Relaxed structures: Mg4Pt2GaGe

The outermost plane of Mg on both faces of a (11-20) film of Mg4Pt2GaGe was replaced by Ag, Cd or Hg. The film has 40 atoms in its cell. They relaxed, at the in-plane lattice that an earlier step gave it.

A (11-20) film of Mg4Pt2GaGe, about 11 Å thick (on the ordered crystal's own axes), relaxed in PBEsol:
40
Lattice="8.507 0 0 0 7.5581 0 0 0 21.7285" pbc="T T F"
Mg 2.757 3.893 6.322
Mg 5.75 3.893 6.322
Mg 1.506 1.246 6.422
Mg 7.001 1.246 6.422
Ge 4.254 6.41 6.413
Ga 0 6.138 6.453
Pt 4.254 1.315 6.69
Pt 0 3.684 6.653
Pt 0 7.492 8.649
Ga 0 2.425 8.725
Ge 4.254 2.624 8.704
Mg 1.436 4.996 8.674
Mg 7.071 4.996 8.674
Pt 4.254 5.113 8.705
Mg 2.809 7.543 8.661
Mg 5.698 7.543 8.661
Mg 1.433 1.214 10.864
Mg 7.074 1.214 10.864
Pt 4.254 1.309 10.864
Pt 0 3.736 10.864
Mg 2.8 3.799 10.864
Mg 5.707 3.799 10.864
Ga 0 6.274 10.864
Ge 4.254 6.343 10.864
Ga 0 2.425 13.004
Ge 4.254 2.624 13.025
Pt 4.254 5.113 13.024
Mg 1.436 4.996 13.055
Mg 7.071 4.996 13.055
Pt 0 7.492 13.079
Mg 2.809 7.543 13.067
Mg 5.698 7.543 13.067
Pt 4.254 1.315 15.039
Pt 0 3.684 15.075
Mg 1.506 1.246 15.307
Mg 7.001 1.246 15.307
Ga 0 6.138 15.276
Ge 4.254 6.41 15.316
Mg 2.757 3.893 15.406
Mg 5.75 3.893 15.406

A (11-20) film of Mg4Pt2GaGe, about 11 Å thick (on the ordered crystal's own axes), relaxed in r2SCAN:
40
Lattice="8.507 0 0 0 7.5581 0 0 0 21.7285" pbc="T T F"
Mg 2.759 3.9 6.317
Mg 5.748 3.9 6.317
Mg 1.505 1.247 6.417
Mg 7.002 1.247 6.417
Ge 4.254 6.401 6.412
Ga 0 6.138 6.455
Pt 4.254 1.303 6.698
Pt 0 3.688 6.652
Pt 0 7.495 8.646
Ga 0 2.429 8.721
Ge 4.254 2.624 8.699
Mg 1.43 4.995 8.673
Mg 7.077 4.995 8.673
Pt 4.254 5.106 8.713
Mg 2.813 7.537 8.66
Mg 5.694 7.537 8.66
Mg 1.428 1.215 10.864
Mg 7.079 1.215 10.864
Pt 4.254 1.315 10.864
Pt 0 3.738 10.864
Mg 2.804 3.801 10.864
Mg 5.703 3.801 10.864
Ga 0 6.279 10.864
Ge 4.254 6.346 10.864
Ga 0 2.429 13.007
Ge 4.254 2.624 13.029
Pt 4.254 5.106 13.015
Mg 1.43 4.995 13.055
Mg 7.077 4.995 13.055
Pt 0 7.495 13.082
Mg 2.813 7.537 13.069
Mg 5.694 7.537 13.069
Pt 4.254 1.303 15.031
Pt 0 3.688 15.076
Mg 1.505 1.247 15.312
Mg 7.002 1.247 15.312
Ga 0 6.138 15.274
Ge 4.254 6.401 15.317
Mg 2.759 3.9 15.411
Mg 5.748 3.9 15.411

A (11-20) film of Mg4Pt2GaGe, about 11 Å thick (on the ordered crystal's own axes), with Ag for the outermost Mg, relaxed in PBEsol:
40
Lattice="8.507 0 0 0 7.5581 0 0 0 22.0836" pbc="T T F"
Ge 4.254 6.237 6.603
Ag 2.822 3.764 6.73
Ag 5.685 3.764 6.73
Ga 0 6.402 6.652
Ag 1.424 1.35 6.777
Ag 7.083 1.35 6.777
Pt 4.254 1.114 6.91
Pt 0 3.925 6.852
Mg 2.767 0.007 8.782
Mg 5.74 0.007 8.782
Ga 0 2.448 8.829
Mg 1.465 4.981 8.793
Mg 7.042 4.981 8.793
Ge 4.254 2.589 8.852
Pt 4.254 5.125 8.931
Pt 0 7.479 8.956
Mg 1.446 1.203 11.042
Mg 7.061 1.203 11.042
Pt 4.254 1.322 11.042
Pt 0 3.663 11.042
Mg 2.794 3.79 11.042
Mg 5.713 3.79 11.042
Ga 0 6.174 11.042
Ge 4.254 6.373 11.042
Pt 0 7.479 13.128
Ge 4.254 2.589 13.232
Pt 4.254 5.125 13.153
Mg 2.767 0.007 13.302
Mg 5.74 0.007 13.302
Ga 0 2.448 13.254
Mg 1.465 4.981 13.291
Mg 7.042 4.981 13.291
Pt 4.254 1.114 15.174
Pt 0 3.925 15.231
Ag 1.424 1.35 15.307
Ag 7.083 1.35 15.307
Ag 2.822 3.764 15.353
Ag 5.685 3.764 15.353
Ga 0 6.402 15.432
Ge 4.254 6.237 15.48

A (11-20) film of Mg4Pt2GaGe, about 11 Å thick (on the ordered crystal's own axes), with Ag for the outermost Mg, relaxed in r2SCAN:
40
Lattice="8.507 0 0 0 7.5581 0 0 0 22.0836" pbc="T T F"
Ge 4.254 6.266 6.599
Ga 0 6.385 6.647
Ag 1.422 1.333 6.709
Ag 7.085 1.333 6.709
Ag 2.822 3.783 6.655
Ag 5.685 3.783 6.655
Pt 0 3.917 6.847
Pt 4.254 1.132 6.915
Mg 2.766 0.012 8.773
Mg 5.741 0.012 8.773
Ga 0 2.436 8.829
Mg 1.462 4.972 8.783
Mg 7.045 4.972 8.783
Ge 4.254 2.591 8.865
Pt 4.254 5.127 8.92
Pt 0 7.473 8.947
Mg 1.438 1.202 11.042
Mg 7.069 1.202 11.042
Pt 4.254 1.316 11.042
Pt 0 3.669 11.042
Mg 2.796 3.791 11.042
Mg 5.711 3.791 11.042
Ga 0 6.179 11.042
Ge 4.254 6.366 11.042
Pt 0 7.473 13.136
Ge 4.254 2.591 13.219
Pt 4.254 5.127 13.163
Mg 2.766 0.012 13.31
Mg 5.741 0.012 13.31
Ga 0 2.436 13.254
Mg 1.462 4.972 13.3
Mg 7.045 4.972 13.3
Pt 4.254 1.132 15.169
Pt 0 3.917 15.236
Ag 1.422 1.333 15.374
Ag 7.085 1.333 15.374
Ag 2.822 3.783 15.429
Ag 5.685 3.783 15.429
Ga 0 6.385 15.437
Ge 4.254 6.266 15.485

A (11-20) film of Mg4Pt2GaGe, about 11 Å thick (on the ordered crystal's own axes), with Cd for the outermost Mg, relaxed in PBEsol:
40
Lattice="8.507 0 0 0 7.5581 0 0 0 22.0836" pbc="T T F"
Cd 2.781 3.822 6.375
Cd 5.726 3.822 6.375
Cd 1.472 1.279 6.502
Cd 7.035 1.279 6.502
Ga 0 6.271 6.638
Ge 4.254 6.32 6.62
Pt 0 3.795 6.808
Pt 4.254 1.235 6.853
Mg 2.779 0.019 8.788
Mg 5.728 0.019 8.788
Mg 1.469 4.973 8.768
Mg 7.038 4.973 8.768
Ga 0 2.44 8.882
Ge 4.254 2.613 8.884
Pt 4.254 5.125 8.93
Pt 0 7.484 8.915
Mg 1.439 1.203 11.042
Mg 7.068 1.203 11.042
Pt 4.254 1.31 11.042
Pt 0 3.717 11.042
Mg 2.785 3.804 11.042
Mg 5.722 3.804 11.042
Ga 0 6.211 11.042
Ge 4.254 6.376 11.042
Ga 0 2.44 13.201
Ge 4.254 2.613 13.2
Pt 4.254 5.125 13.154
Pt 0 7.484 13.169
Mg 2.779 0.019 13.296
Mg 5.728 0.019 13.296
Mg 1.469 4.973 13.316
Mg 7.038 4.973 13.316
Pt 4.254 1.235 15.23
Pt 0 3.795 15.276
Ga 0 6.271 15.445
Ge 4.254 6.32 15.463
Cd 1.472 1.279 15.581
Cd 7.035 1.279 15.581
Cd 2.781 3.822 15.709
Cd 5.726 3.822 15.709

A (11-20) film of Mg4Pt2GaGe, about 11 Å thick (on the ordered crystal's own axes), with Cd for the outermost Mg, relaxed in r2SCAN:
40
Lattice="8.507 0 0 0 7.5581 0 0 0 22.0836" pbc="T T F"
Cd 2.773 3.835 6.29
Cd 5.734 3.835 6.29
Cd 1.476 1.27 6.438
Cd 7.031 1.27 6.438
Ga 0 6.279 6.642
Ge 4.254 6.311 6.629
Pt 0 3.802 6.796
Pt 4.254 1.223 6.858
Mg 2.778 0.023 8.784
Mg 5.729 0.023 8.784
Mg 1.468 4.965 8.757
Mg 7.039 4.965 8.757
Ga 0 2.435 8.875
Ge 4.254 2.621 8.877
Pt 4.254 5.126 8.94
Pt 0 7.479 8.918
Mg 1.433 1.205 11.042
Mg 7.074 1.205 11.042
Pt 4.254 1.322 11.042
Pt 0 3.71 11.042
Mg 2.788 3.805 11.042
Mg 5.719 3.805 11.042
Ga 0 6.203 11.042
Ge 4.254 6.386 11.042
Pt 4.254 5.126 13.144
Ga 0 2.435 13.209
Ge 4.254 2.621 13.207
Pt 0 7.479 13.166
Mg 2.778 0.023 13.299
Mg 5.729 0.023 13.299
Mg 1.468 4.965 13.327
Mg 7.039 4.965 13.327
Pt 4.254 1.223 15.225
Pt 0 3.802 15.287
Ga 0 6.279 15.441
Ge 4.254 6.311 15.455
Cd 1.476 1.27 15.645
Cd 7.031 1.27 15.645
Cd 2.773 3.835 15.793
Cd 5.734 3.835 15.793

A (11-20) film of Mg4Pt2GaGe, about 11 Å thick (on the ordered crystal's own axes), with Hg for the outermost Mg, relaxed in PBEsol:
40
Lattice="8.507 0 0 0 7.5581 0 0 0 22.0836" pbc="T T F"
Hg 2.743 3.881 6.122
Hg 5.764 3.881 6.122
Hg 1.49 1.256 6.27
Hg 7.017 1.256 6.27
Ge 4.254 6.207 6.678
Ga 0 6.415 6.721
Pt 4.254 1.129 6.845
Pt 0 3.893 6.781
Mg 2.732 0.068 8.744
Mg 5.775 0.068 8.744
Mg 1.511 4.921 8.708
Mg 6.996 4.921 8.708
Ga 0 2.383 8.806
Ge 4.254 2.655 8.814
Pt 4.254 5.161 9
Pt 0 7.435 9.038
Mg 1.449 1.195 11.042
Mg 7.058 1.195 11.042
Pt 4.254 1.38 11.042
Pt 0 3.619 11.042
Mg 2.782 3.795 11.042
Mg 5.725 3.795 11.042
Ga 0 6.06 11.042
Ge 4.254 6.467 11.042
Pt 0 7.435 13.045
Pt 4.254 5.161 13.084
Mg 2.732 0.068 13.34
Mg 5.775 0.068 13.34
Ga 0 2.383 13.277
Ge 4.254 2.655 13.269
Mg 1.511 4.921 13.376
Mg 6.996 4.921 13.376
Pt 4.254 1.129 15.238
Pt 0 3.893 15.303
Ge 4.254 6.207 15.405
Ga 0 6.415 15.363
Hg 1.49 1.256 15.813
Hg 7.017 1.256 15.813
Hg 2.743 3.881 15.962
Hg 5.764 3.881 15.962

A (11-20) film of Mg4Pt2GaGe, about 11 Å thick (on the ordered crystal's own axes), with Hg for the outermost Mg, relaxed in r2SCAN:
40
Lattice="8.507 0 0 0 7.5581 0 0 0 22.0836" pbc="T T F"
Hg 2.695 3.933 5.931
Hg 5.812 3.933 5.931
Hg 1.521 1.237 6.106
Hg 6.986 1.237 6.106
Ge 4.254 6.173 6.697
Ga 0 6.463 6.743
Pt 0 3.927 6.795
Pt 4.254 1.088 6.863
Mg 2.722 0.069 8.735
Mg 5.785 0.069 8.735
Mg 1.516 4.912 8.697
Mg 6.991 4.912 8.697
Ga 0 2.371 8.786
Ge 4.254 2.652 8.801
Pt 4.254 5.149 9.001
Pt 0 7.435 9.061
Mg 1.449 1.197 11.042
Mg 7.058 1.197 11.042
Pt 4.254 1.381 11.042
Pt 0 3.602 11.042
Mg 2.789 3.786 11.042
Mg 5.718 3.786 11.042
Ga 0 6.032 11.042
Ge 4.254 6.465 11.042
Pt 0 7.435 13.023
Pt 4.254 5.149 13.082
Mg 2.722 0.069 13.348
Mg 5.785 0.069 13.348
Ga 0 2.371 13.298
Ge 4.254 2.652 13.283
Mg 1.516 4.912 13.386
Mg 6.991 4.912 13.386
Pt 4.254 1.088 15.221
Pt 0 3.927 15.288
Ga 0 6.463 15.341
Ge 4.254 6.173 15.387
Hg 1.521 1.237 15.978
Hg 6.986 1.237 15.978
Hg 2.695 3.933 16.153
Hg 5.812 3.933 16.153
